Relaxed structures: CuCdS2

Hydrostatic pressure was applied to CuCdS2. The atoms and the lattice relaxed at each pressure.

CuCdS2 (P-4m2), at 2 GPa, relaxed in PBE (GPAW):
{"group": "P-4m2", "cell": {"a": 3.924, "c": 5.454}, "sites": [["Cd", "1a", 0, 0, 0], ["Cu", "1c", 0.5, 0.5, 0.5], ["S", "2g", 0, 0.5, 0.7131]]}

CuCdS2 (P-4m2), at 4 GPa, relaxed in PBE (GPAW):
{"group": "P-4m2", "cell": {"a": 3.901, "c": 5.376}, "sites": [["Cd", "1a", 0, 0, 0], ["Cu", "1c", 0.5, 0.5, 0.5], ["S", "2g", 0, 0.5, 0.7125]]}

CuCdS2 (P-4m2), at 6 GPa, relaxed in PBE (GPAW):
{"group": "P-4m2", "cell": {"a": 3.887, "c": 5.291}, "sites": [["Cd", "1a", 0, 0, 0], ["Cu", "1c", 0.5, 0.5, 0.5], ["S", "2g", 0, 0.5, 0.7117]]}
